Relaxed structures: SrAl2TiO6

In SrAl2TiO6, every Ti atom was replaced by Zr or Sn. Each began in the structure of SrAl2TiO6, and the atoms and the lattice relaxed within its symmetry.

SrAl2ZrO6 (R32), held on the lattice of SrAl2TiO6, relaxed in PBE (VASP):
{"group": "R32", "cell": {"a": 5.242, "c": 13.117}, "sites": [["Al", "6c", 0, 0, 0.2461], ["O", "9d", 0, 0.3932, 0], ["O", "9e", 0, 0.5475, 0.5], ["Sr", "3b", 0, 0, 0.5], ["Zr", "3a", 0, 0, 0]]}
